Relaxed structures: Ag2SnTe3

In Ag2SnTe3, one Te atom in 12 (site 1 of 3) was replaced by Cl, I or Bi. All runs used one cell of 24 atoms, in which the atoms and the lattice relaxed.

Ag2SnTe3 (Fdd2), relaxed in r2SCAN+D3(BJ):
{"group": "Fdd2", "cell": {"a": 9.104, "b": 27.354, "c": 12.68}, "sites": [["Ag", "8a", 0, 0, 0.0008], ["Ag", "8a", 0, 0, 0.5127], ["Ag", "16b", 0.0165, 0.3279, 0.0093], ["Sn", "16b", 0.0148, 0.1659, 0.0073], ["Te", "16b", 0.0003, 0.086, 0.623], ["Te", "16b", 0.002, 0.4186, 0.638], ["Te", "16b", 0.0049, 0.2532, 0.6345]]}

Cl substituting for Te (site 1 of 3) in Ag2SnTe3 (Fdd2), 1 in 12, relaxed in r2SCAN:
24
Lattice="-4.629 -0.2223 -6.4649 4.4907 0.0952 -6.3675 -5.0332 -13.8841 -0.184" pbc="T T T"
Te -2.538 -4.772 -11.313
Te -2.484 -9.167 -11.205
Sn -3.093 -11.618 -9.98
Sn -2.413 -2.399 -9.709
Ag -2.365 -6.961 -9.429
Te -4.82 -7.05 -8.167
Te -5.128 -11.479 -8.126
Te -0.18 -2.381 -8.08
Te -0.057 -6.956 -7.966
Ag -5.269 -13.912 -6.875
Sn 0.001 -9.533 -6.743
Sn -4.662 -4.806 -6.568
Ag -4.659 -9.26 -6.475
Ag -0.244 -4.649 -6.494
Ag 4.139 -0.204 -6.273
Te -7.611 -13.836 -5.384
Te -3.176 -13.811 -4.997
Te -2.315 -9.162 -5.037
Te -2.473 -4.645 -4.881
Ag -2.213 -11.583 -3.8
Ag -2.653 -2.182 -3.597
Ag -2.448 -6.98 -3.369
Cl -5.618 -12.227 -2.286
Te -0.277 -2.309 -1.828

Cl substituting for Te (site 1 of 3) in Ag2SnTe3 (Fdd2), 1 in 12, relaxed in PBEsol:
24
Lattice="-4.5469 -0.2143 -6.3851 4.4414 0.0974 -6.3109 -4.9592 -13.6664 -0.1609" pbc="T T T"
Te -2.51 -4.721 -11.181
Te -2.413 -8.973 -11.081
Sn -3.061 -11.422 -9.851
Sn -2.35 -2.341 -9.594
Ag -2.301 -6.807 -9.34
Te -4.709 -6.989 -8.087
Te -5.099 -11.299 -7.978
Te -0.117 -2.34 -7.951
Te -0.01 -6.86 -7.918
Ag -5.212 -13.695 -6.738
Sn 0.063 -9.449 -6.705
Sn -4.587 -4.735 -6.486
Ag -4.6 -9.124 -6.375
Ag -0.213 -4.603 -6.439
Ag 4.059 -0.157 -6.245
Te -7.516 -13.67 -5.29
Te -2.251 -8.989 -5.018
Te -3.131 -13.534 -4.934
Te -2.382 -4.566 -4.811
Ag -2.15 -11.35 -3.764
Ag -2.58 -2.174 -3.502
Ag -2.367 -6.859 -3.338
Cl -5.524 -12.033 -2.201
Te -0.301 -2.24 -1.805

Cl substituting for Te (site 1 of 3) in Ag2SnTe3 (Fdd2), 1 in 12, relaxed in r2SCAN+D3(BJ):
24
Lattice="-4.5768 -0.2592 -6.3954 4.4503 0.1669 -6.3083 -5.1503 -13.8077 -0.1393" pbc="T T T"
Te -2.584 -4.721 -11.17
Te -2.506 -9.072 -11.019
Sn -3.245 -11.479 -9.808
Sn -2.475 -2.368 -9.568
Ag -2.365 -6.837 -9.288
Te -5.322 -11.341 -8.011
Te -4.79 -7.048 -8.019
Te -0.227 -2.365 -7.986
Te -0.006 -6.917 -7.947
Ag -5.491 -13.787 -6.852
Sn 0.131 -9.509 -6.779
Sn -4.669 -4.795 -6.456
Ag -0.289 -4.661 -6.453
Ag -4.644 -9.24 -6.296
Ag 3.965 -0.09 -6.11
Te -7.774 -13.744 -5.286
Te -2.202 -9.108 -5.094
Te -3.498 -13.685 -4.862
Te -2.473 -4.592 -4.809
Ag -2.328 -11.499 -3.837
Ag -2.673 -2.139 -3.538
Ag -2.361 -6.965 -3.402
Cl -5.789 -12.19 -2.106
Te -0.367 -2.26 -1.744

I substituting for Te (site 1 of 3) in Ag2SnTe3 (Fdd2), 1 in 12, relaxed in r2SCAN:
24
Lattice="-4.672 -0.1417 -6.5112 4.5471 -0.0221 -6.4234 -4.7906 -13.8093 -0.2195" pbc="T T T"
Te -2.451 -4.791 -11.469
Te -2.365 -9.128 -11.423
Sn -2.861 -11.602 -10.171
Sn -2.302 -2.441 -9.833
Ag -2.387 -6.986 -9.573
Te -4.834 -11.513 -8.252
Te -4.838 -6.969 -8.297
Te -0.099 -2.418 -8.159
Te -0.112 -6.949 -8.043
Ag -4.581 -9.205 -6.667
Sn -4.608 -4.764 -6.66
Ag -0.043 -0.104 -6.659
Sn -0.149 -9.316 -6.542
Ag -0.176 -4.641 -6.504
Ag -4.776 -0.521 -6.52
Te -7.224 -13.764 -5.436
Te 2.158 -0.077 -4.957
Te -2.452 -9.154 -4.91
Te -2.448 -4.628 -4.939
Ag -2.037 -11.616 -3.755
Ag -2.608 -2.182 -3.603
Ag -2.512 -6.894 -3.322
I -4.978 -11.915 -2.321
Te -0.145 -2.377 -1.925

I substituting for Te (site 1 of 3) in Ag2SnTe3 (Fdd2), 1 in 12, relaxed in PBEsol:
24
Lattice="-4.5497 -0.1425 -6.4459 4.4685 -0.0407 -6.3876 -4.6612 -13.6192 -0.2259" pbc="T T T"
Te -2.39 -4.762 -11.374
Te -2.273 -8.972 -11.338
Sn -2.783 -11.462 -10.112
Sn -2.195 -2.391 -9.766
Ag -2.256 -6.863 -9.54
Te -4.65 -6.964 -8.241
Te -4.734 -11.357 -8.142
Te -0.046 -6.838 -7.982
Te -0.024 -2.366 -8.035
Ag -4.712 -13.71 -6.782
Sn -0.107 -9.308 -6.584
Ag -4.494 -9.114 -6.563
Sn -4.482 -4.731 -6.607
Ag -0.15 -4.587 -6.466
Te -7.061 -13.641 -5.39
Te -2.505 -13.632 -5.18
Te -2.367 -8.99 -4.873
Te -2.331 -4.561 -4.859
Ag -2.009 -11.406 -3.707
Ag -2.521 -2.18 -3.517
Ag -2.4 -6.786 -3.279
I -4.772 -11.885 -2.408
Te -0.159 -2.348 -1.929
Ag -0.122 -0.334 -0.1

I substituting for Te (site 1 of 3) in Ag2SnTe3 (Fdd2), 1 in 12, relaxed in r2SCAN+D3(BJ):
24
Lattice="-4.6371 -0.1558 -6.4866 4.4769 -0.0201 -6.3732 -4.7613 -13.7434 -0.2453" pbc="T T T"
Te -2.454 -4.787 -11.396
Te -2.378 -9.07 -11.342
Sn -2.902 -11.542 -10.134
Sn -2.29 -2.436 -9.785
Ag -2.381 -6.945 -9.509
Te -4.829 -6.975 -8.27
Te -4.845 -11.467 -8.197
Te -0.106 -2.411 -8.101
Te -0.138 -6.904 -7.967
Sn -4.575 -4.771 -6.653
Ag -4.56 -9.184 -6.625
Ag -0.048 -0.121 -6.602
Sn -0.148 -9.314 -6.534
Ag -0.172 -4.611 -6.446
Te -7.22 -13.672 -5.484
Te -2.44 -9.101 -4.887
Te -2.442 -4.589 -4.915
Te 2.127 -0.061 -4.914
Ag -2.08 -11.548 -3.712
Ag -2.602 -2.13 -3.624
Ag -2.515 -6.845 -3.328
I -4.948 -11.948 -2.396
Te -0.174 -2.397 -1.952
Ag -0.127 -0.403 -0.068

Bi substituting for Te (site 1 of 3) in Ag2SnTe3 (Fdd2), 1 in 12, relaxed in r2SCAN:
24
Lattice="-4.5909 -0.0353 -6.4008 4.558 0.0079 -6.3772 -4.6387 -13.7964 -0.0412" pbc="T T T"
Te -2.375 -9.142 -11.329
Te -2.371 -4.665 -11.331
Sn -2.34 -11.474 -9.657
Sn -2.235 -2.32 -9.685
Ag -2.32 -6.916 -9.574
Te -4.629 -11.449 -8.085
Te -4.665 -6.897 -8.101
Te -0.015 -6.938 -8.051
Te -0.063 -2.32 -7.983
Ag -4.735 -13.752 -6.582
Sn -0.145 -9.295 -6.57
Ag -4.552 -9.174 -6.514
Sn -4.5 -4.66 -6.496
Ag -0.189 -4.667 -6.517
Ag 4.504 -0.075 -6.355
Te -6.96 -13.717 -4.945
Te 2.173 -0.05 -4.924
Te -2.342 -9.175 -4.85
Te -2.336 -4.562 -4.781
Ag -2.093 -11.539 -3.505
Ag -2.489 -2.189 -3.361
Ag -2.339 -6.898 -3.309
Bi -4.392 -11.709 -1.805
Te -0.081 -2.288 -1.749

Bi substituting for Te (site 1 of 3) in Ag2SnTe3 (Fdd2), 1 in 12, relaxed in PBEsol:
24
Lattice="-4.5215 -0.0334 -6.3489 4.5005 0.0086 -6.3338 -4.5735 -13.6026 -0.0343" pbc="T T T"
Ag -0.069 -0.133 -12.656
Te -2.309 -8.985 -11.238
Te -2.364 -4.63 -11.235
Sn -2.294 -11.32 -9.576
Sn -2.208 -2.271 -9.613
Ag -2.282 -6.81 -9.513
Te -4.587 -6.859 -8.061
Te -4.587 -11.301 -8.001
Te -0.011 -6.788 -8.015
Te -0.017 -2.272 -7.919
Ag -4.659 -13.568 -6.51
Ag -4.505 -9.064 -6.453
Sn -0.144 -9.145 -6.526
Sn -4.444 -4.61 -6.451
Ag -0.15 -4.568 -6.463
Te -6.855 -13.567 -4.91
Te -2.421 -13.597 -4.945
Te -2.341 -9.026 -4.801
Te -2.26 -4.507 -4.744
Ag -2.063 -11.35 -3.474
Ag -2.3 -6.787 -3.271
Ag -2.43 -2.19 -3.328
Bi -4.298 -11.57 -1.773
Te -0.123 -2.228 -1.728

Bi substituting for Te (site 1 of 3) in Ag2SnTe3 (Fdd2), 1 in 12, relaxed in r2SCAN+D3(BJ):
24
Lattice="-4.5579 -0.0383 -6.3538 4.5268 0.0118 -6.3316 -4.617 -13.717 -0.0395" pbc="T T T"
Te -2.362 -4.643 -11.251
Te -2.365 -9.079 -11.243
Sn -2.32 -11.398 -9.58
Sn -2.22 -2.312 -9.614
Ag -2.302 -6.869 -9.507
Te -4.603 -11.376 -8.02
Te -4.632 -6.863 -8.044
Te -0.012 -6.896 -7.994
Te -0.06 -2.311 -7.916
Ag -4.727 -13.671 -6.545
Sn -0.151 -9.247 -6.528
Ag -4.535 -9.117 -6.456
Ag -0.194 -4.646 -6.464
Sn -4.469 -4.635 -6.447
Ag 4.46 -0.078 -6.31
Te -6.929 -13.631 -4.911
Te 2.141 -0.052 -4.894
Te -2.334 -9.123 -4.812
Te -2.319 -4.527 -4.733
Ag -2.073 -11.481 -3.49
Ag -2.321 -6.857 -3.289
Ag -2.473 -2.162 -3.332
Bi -4.352 -11.654 -1.792
Te -0.09 -2.273 -1.738
